Relaxed structures: Ga3AlN2P2

In Ga3AlN2P2, a fraction x of the Ga atoms was replaced by In. Every composition used one cell of 16 atoms with 6 of these sites, and the atoms and the lattice relaxed.

Ga3AlN2P2 (Cm), relaxed in r2SCAN (VASP):
{"group": "Cm", "cell": {"a": 6.1, "b": 3.52, "c": 11.788, "beta": 99.94}, "sites": [["Al", "2a", 0.0068, 0.5, 0.5216], ["Ga", "2a", 0.0062, 0, 0.0182], ["Ga", "2a", 0.2444, 0, 0.7334], ["Ga", "2a", 0.2458, 0.5, 0.2357], ["N", "2a", 0.0611, 0.5, 0.6837], ["N", "2a", 0.0624, 0, 0.1862], ["P", "2a", 0.3115, 0, 0.9346], ["P", "2a", 0.3117, 0.5, 0.4366]]}

Ga3AlN2P2 (Cm), relaxed in PBEsol (VASP):
{"group": "Cm", "cell": {"a": 6.077, "b": 3.504, "c": 11.814, "beta": 99.84}, "sites": [["Al", "2a", 0.0076, 0.5, 0.5226], ["Ga", "2a", 0.0065, 0, 0.0192], ["Ga", "2a", 0.2444, 0, 0.7333], ["Ga", "2a", 0.2449, 0.5, 0.2345], ["N", "2a", 0.0616, 0.5, 0.6848], ["N", "2a", 0.0621, 0, 0.1863], ["P", "2a", 0.3112, 0, 0.9342], ["P", "2a", 0.3116, 0.5, 0.4351]]}

InGa2AlN2P2 (Pm), relaxed in r2SCAN (VASP):
{"group": "Pm", "cell": {"a": 6.261, "b": 3.609, "c": 11.977, "beta": 99.88}, "sites": [["Al", "1a", 0.509, 0, 0.5216], ["Al", "1b", 0.0047, 0.5, 0.5201], ["Ga", "1a", 0.0073, 0, 0.0183], ["Ga", "1b", 0.2489, 0.5, 0.2345], ["Ga", "1b", 0.5044, 0.5, 0.017], ["Ga", "1b", 0.7484, 0.5, 0.7325], ["In", "1a", 0.2421, 0, 0.7327], ["In", "1a", 0.743, 0, 0.2349], ["N", "1a", 0.0792, 0, 0.1843], ["N", "1a", 0.5786, 0, 0.6815], ["N", "1b", 0.0393, 0.5, 0.6785], ["N", "1b", 0.5407, 0.5, 0.1815], ["P", "1a", 0.3141, 0, 0.9422], ["P", "1a", 0.8149, 0, 0.444], ["P", "1b", 0.3131, 0.5, 0.4392], ["P", "1b", 0.8125, 0.5, 0.9371]]}

InGa2AlN2P2 (Pm), relaxed in PBEsol (VASP):
{"group": "Pm", "cell": {"a": 6.242, "b": 3.593, "c": 11.986, "beta": 99.82}, "sites": [["Al", "1a", 0.5088, 0, 0.5223], ["Al", "1b", 0.0058, 0.5, 0.5209], ["Ga", "1a", 0.0074, 0, 0.0192], ["Ga", "1b", 0.2482, 0.5, 0.2336], ["Ga", "1b", 0.5048, 0.5, 0.0176], ["Ga", "1b", 0.7479, 0.5, 0.7323], ["In", "1a", 0.2425, 0, 0.7325], ["In", "1a", 0.7431, 0, 0.2345], ["N", "1a", 0.0793, 0, 0.1844], ["N", "1a", 0.5793, 0, 0.6826], ["N", "1b", 0.0394, 0.5, 0.6795], ["N", "1b", 0.5405, 0.5, 0.1813], ["P", "1a", 0.3135, 0, 0.9416], ["P", "1a", 0.8144, 0, 0.4431], ["P", "1b", 0.3128, 0.5, 0.4378], ["P", "1b", 0.8123, 0.5, 0.9367]]}

In2GaAlN2P2 (Pm), relaxed in r2SCAN (VASP):
{"group": "Pm", "cell": {"a": 6.415, "b": 3.678, "c": 12.256, "beta": 99.67}, "sites": [["Al", "1a", 0.503, 0, 0.5155], ["Al", "1b", 0.0105, 0.5, 0.5175], ["Ga", "1b", 0.2539, 0.5, 0.2415], ["Ga", "1b", 0.4991, 0.5, 0.021], ["In", "1a", 0.0127, 0, 0.0229], ["In", "1a", 0.2439, 0, 0.7286], ["In", "1a", 0.743, 0, 0.2397], ["In", "1b", 0.7402, 0.5, 0.7266], ["N", "1a", 0.0879, 0, 0.2005], ["N", "1a", 0.5547, 0, 0.6702], ["N", "1b", 0.0588, 0.5, 0.6729], ["N", "1b", 0.5406, 0.5, 0.1831], ["P", "1a", 0.3276, 0, 0.9374], ["P", "1a", 0.8163, 0, 0.4475], ["P", "1b", 0.3148, 0.5, 0.4379], ["P", "1b", 0.7929, 0.5, 0.9371]]}

In2GaAlN2P2 (Pm), relaxed in PBEsol (VASP):
{"group": "Pm", "cell": {"a": 6.39, "b": 3.663, "c": 12.258, "beta": 99.63}, "sites": [["Al", "1a", 0.5022, 0, 0.5156], ["Al", "1b", 0.0112, 0.5, 0.5181], ["Ga", "1b", 0.2523, 0.5, 0.2405], ["Ga", "1b", 0.4998, 0.5, 0.023], ["In", "1a", 0.0134, 0, 0.0229], ["In", "1a", 0.2439, 0, 0.7286], ["In", "1a", 0.7438, 0, 0.2397], ["In", "1b", 0.7399, 0.5, 0.7259], ["N", "1a", 0.0874, 0, 0.2001], ["N", "1a", 0.5547, 0, 0.6709], ["N", "1b", 0.0591, 0.5, 0.6741], ["N", "1b", 0.5408, 0.5, 0.1838], ["P", "1a", 0.3295, 0, 0.9371], ["P", "1a", 0.816, 0, 0.447], ["P", "1b", 0.314, 0.5, 0.4366], ["P", "1b", 0.7919, 0.5, 0.9363]]}

In5GaAl2N4P4 (Pm), relaxed in PBEsol (VASP):
{"group": "Pm", "cell": {"a": 6.462, "b": 3.712, "c": 12.355, "beta": 99.92}, "sites": [["Al", "1a", 0.5069, 0, 0.5199], ["Al", "1b", 0.0067, 0.5, 0.5207], ["Ga", "1b", 0.5054, 0.5, 0.0202], ["In", "1a", 0.0082, 0, 0.0162], ["In", "1a", 0.2452, 0, 0.7293], ["In", "1a", 0.745, 0, 0.2378], ["In", "1b", 0.2483, 0.5, 0.2411], ["In", "1b", 0.7405, 0.5, 0.7261], ["N", "1a", 0.0642, 0, 0.1922], ["N", "1a", 0.5577, 0, 0.6738], ["N", "1b", 0.0587, 0.5, 0.6758], ["N", "1b", 0.5596, 0.5, 0.1799], ["P", "1a", 0.331, 0, 0.9388], ["P", "1a", 0.8149, 0, 0.4469], ["P", "1b", 0.3162, 0.5, 0.4485], ["P", "1b", 0.7916, 0.5, 0.9328]]}

In3AlN2P2 (Cm), relaxed in r2SCAN (VASP):
{"group": "Cm", "cell": {"a": 6.522, "b": 3.763, "c": 12.586, "beta": 99.93}, "sites": [["Al", "2a", 0.0066, 0.5, 0.52], ["In", "2a", 0.0065, 0, 0.0192], ["In", "2a", 0.2409, 0, 0.723], ["In", "2a", 0.2486, 0.5, 0.2454], ["N", "2a", 0.057, 0.5, 0.6711], ["N", "2a", 0.0645, 0, 0.1931], ["P", "2a", 0.3091, 0, 0.9274], ["P", "2a", 0.3169, 0.5, 0.4508]]}

In3AlN2P2 (Cm), relaxed in PBEsol (VASP):
{"group": "Cm", "cell": {"a": 6.495, "b": 3.747, "c": 12.574, "beta": 99.88}, "sites": [["Al", "2a", 0.0066, 0.5, 0.5201], ["In", "2a", 0.0069, 0, 0.02], ["In", "2a", 0.2406, 0, 0.7225], ["In", "2a", 0.2485, 0.5, 0.245], ["N", "2a", 0.0571, 0.5, 0.672], ["N", "2a", 0.0646, 0, 0.1934], ["P", "2a", 0.3091, 0, 0.927], ["P", "2a", 0.3166, 0.5, 0.45]]}
